Relaxed structures: CsSnBr3

Superlattices of CsSnBr3 and RbSnBr3 were built with (001) interfaces. Each has n planes of Cs and then n of Rb, and n was varied. Indices refer to the conventional cell of the ordered crystal (Pm-3m). Each stands free: its atoms and lattice relaxed, so the two kinds of layer share one in-plane lattice. The two pure crystals are given unstrained, in the same structure.

CsSnBr3 (Pm-3m), unstable to distortion according to a learned potential, relaxed in PBE (GPAW):
{"group": "Pm-3m", "cell": {"a": 5.882}, "sites": [["Br", "3c", 0, 0.5, 0.5], ["Cs", "1a", 0, 0, 0], ["Sn", "1b", 0.5, 0.5, 0.5]]}

CsSnBr3 (Pm-3m), unstable to distortion according to a learned potential, relaxed in PBE+D3(BJ) (VASP):
{"group": "Pm-3m", "cell": {"a": 5.798}, "sites": [["Br", "3c", 0, 0.5, 0.5], ["Cs", "1a", 0, 0, 0], ["Sn", "1b", 0.5, 0.5, 0.5]]}

CsRbSn2Br6 (P4/mmm), 1 + 1 superlattice, unstable to distortion according to a learned potential, relaxed in PBE (GPAW):
{"group": "P4/mmm", "cell": {"a": 5.867, "c": 11.758}, "sites": [["Br", "1c", 0.5, 0.5, 0], ["Br", "1d", 0.5, 0.5, 0.5], ["Br", "4i", 0, 0.5, 0.2457], ["Cs", "1b", 0, 0, 0.5], ["Rb", "1a", 0, 0, 0], ["Sn", "2h", 0.5, 0.5, 0.2487]]}

CsRbSn2Br6 (P4/mmm), 1 + 1 superlattice, unstable to distortion according to a learned potential, relaxed in PBE+D3(BJ) (VASP):
{"group": "P4/mmm", "cell": {"a": 5.782, "c": 11.588}, "sites": [["Br", "1c", 0.5, 0.5, 0], ["Br", "1d", 0.5, 0.5, 0.5], ["Br", "4i", 0, 0.5, 0.2452], ["Cs", "1b", 0, 0, 0.5], ["Rb", "1a", 0, 0, 0], ["Sn", "2h", 0.5, 0.5, 0.2487]]}

CsRbSn2Br6 (P4/mmm), 1 + 1 superlattice, unstable to distortion according to a learned potential, relaxed in LDA (CP2K):
{"group": "P4/mmm", "cell": {"a": 5.677, "c": 11.381}, "sites": [["Br", "1c", 0.5, 0.5, 0], ["Br", "1d", 0.5, 0.5, 0.5], ["Br", "4i", 0, 0.5, 0.2481], ["Cs", "1b", 0, 0, 0.5], ["Rb", "1a", 0, 0, 0], ["Sn", "2h", 0.5, 0.5, 0.2495]]}

CsRbSn2Br6 (P4/mmm), 2 + 2 superlattice, unstable to distortion according to a learned potential, relaxed in PBE (GPAW):
{"group": "P4/mmm", "cell": {"a": 5.892, "c": 23.574}, "sites": [["Br", "2e", 0, 0.5, 0.5], ["Br", "2f", 0, 0.5, 0], ["Br", "2h", 0.5, 0.5, 0.1246], ["Br", "2h", 0.5, 0.5, 0.3746], ["Br", "4i", 0, 0.5, 0.2456], ["Cs", "2g", 0, 0, 0.3748], ["Rb", "2g", 0, 0, 0.1253], ["Sn", "1c", 0.5, 0.5, 0], ["Sn", "1d", 0.5, 0.5, 0.5], ["Sn", "2h", 0.5, 0.5, 0.2485]]}

CsRbSn2Br6 (P4/mmm), 2 + 2 superlattice, unstable to distortion according to a learned potential, relaxed in PBE+D3(BJ) (VASP):
{"group": "P4/mmm", "cell": {"a": 5.808, "c": 23.242}, "sites": [["Br", "2e", 0, 0.5, 0.5], ["Br", "2f", 0, 0.5, 0], ["Br", "2h", 0.5, 0.5, 0.1245], ["Br", "2h", 0.5, 0.5, 0.3745], ["Br", "4i", 0, 0.5, 0.2449], ["Cs", "2g", 0, 0, 0.3741], ["Rb", "2g", 0, 0, 0.1244], ["Sn", "1c", 0.5, 0.5, 0], ["Sn", "1d", 0.5, 0.5, 0.5], ["Sn", "2h", 0.5, 0.5, 0.2486]]}

CsRbSn2Br6 (P4/mmm), 2 + 2 superlattice, unstable to distortion according to a learned potential, relaxed in LDA (CP2K):
{"group": "P4/mmm", "cell": {"a": 5.707, "c": 22.844}, "sites": [["Br", "2e", 0, 0.5, 0.5], ["Br", "2f", 0, 0.5, 0], ["Br", "2h", 0.5, 0.5, 0.1248], ["Br", "2h", 0.5, 0.5, 0.3748], ["Br", "4i", 0, 0.5, 0.2447], ["Cs", "2g", 0, 0, 0.3753], ["Rb", "2g", 0, 0, 0.1255], ["Sn", "1c", 0.5, 0.5, 0], ["Sn", "1d", 0.5, 0.5, 0.5], ["Sn", "2h", 0.5, 0.5, 0.2488]]}

RbSnBr3 (Pm-3m), unstable to distortion according to a learned potential, relaxed in PBE (GPAW):
{"group": "Pm-3m", "cell": {"a": 5.854}, "sites": [["Br", "3c", 0, 0.5, 0.5], ["Rb", "1a", 0, 0, 0], ["Sn", "1b", 0.5, 0.5, 0.5]]}

RbSnBr3 (Pm-3m), unstable to distortion according to a learned potential, relaxed in PBE+D3(BJ) (VASP):
{"group": "Pm-3m", "cell": {"a": 5.77}, "sites": [["Br", "3c", 0, 0.5, 0.5], ["Rb", "1a", 0, 0, 0], ["Sn", "1b", 0.5, 0.5, 0.5]]}

RbSnBr3 (Pm-3m), unstable to distortion according to a learned potential, relaxed in LDA (CP2K):
{"group": "Pm-3m", "cell": {"a": 5.673}, "sites": [["Br", "3c", 0, 0.5, 0.5], ["Rb", "1a", 0, 0, 0], ["Sn", "1b", 0.5, 0.5, 0.5]]}
